Computed properties of Na2CdSiO4 (Pmm2)

Na2CdSiO4 was modelled from Li2CdSnO4 (Pmm2; itself made from LiMnO2 by substitution) by replacing Sn by Hf, then replacing Hf by Si, then replacing Li by Na.

How was it computed?
PBEsol: plane-wave DFT (VASP), gave the structure
SCAN: meta-GGA DFT (GPAW), at the PBEsol geometry
PBE: plane-wave DFT (Quantum ESPRESSO), at the PBEsol geometry

Computing times, on virtual CPUs of a shared server
Method | k-points | One run
PBEsol (VASP) | 10×8×4 | not given
PBE (Quantum ESPRESSO) | 10×8×4 | 3.8 min on 2 CPUs
SCAN (GPAW) | 10×8×4 | not given
One run is the wall time to compute the 8-atom cell from scratch, at fixed geometry with those k-points, plus any analysis of its bands, orbitals and charges, which differs between methods.

A machine-learned potential finds that this structure, once disturbed, distorts and gains at least 148 meV per atom.

Where are the atoms?
The crystal is orthorhombic (Pmm2). Its primitive cell in extended XYZ format, in Å:
8
Lattice="2.8277 0 0 0 4.1524 0 0 0 7.4287" pbc="T T T"
Na 1.414 2.076 3.151
Na 0 0 4.575
O 1.414 0 2.726
O 0 2.076 0.116
O 1.414 0 6.49
O 0 2.076 5.222
Cd 0 0 1.042
Si 1.414 2.076 6.392

Cd has 6 O at 2.20 to 2.43 Å; Si has 6 O at 1.82 to 2.08 Å.

What does the calculation predict?
Band gap (eV): PBEsol gives 0.65, SCAN gives 1.16, PBE gives 0.74
Formation energy (eV/atom): PBEsol gives −1.672
Volume per atom (Å³): PBEsol gives 10.90
Harmonic-mean electron mass (m_e): PBEsol gives 0.265

In PBEsol the gap is nearly direct; the valence edge is mainly O p; the conduction edge is mainly O s and Si s.

What is known of its stability?
At 0 K, PBEsol finds it unstable, with imaginary vibration at the zone centre (down to 439i cm⁻¹).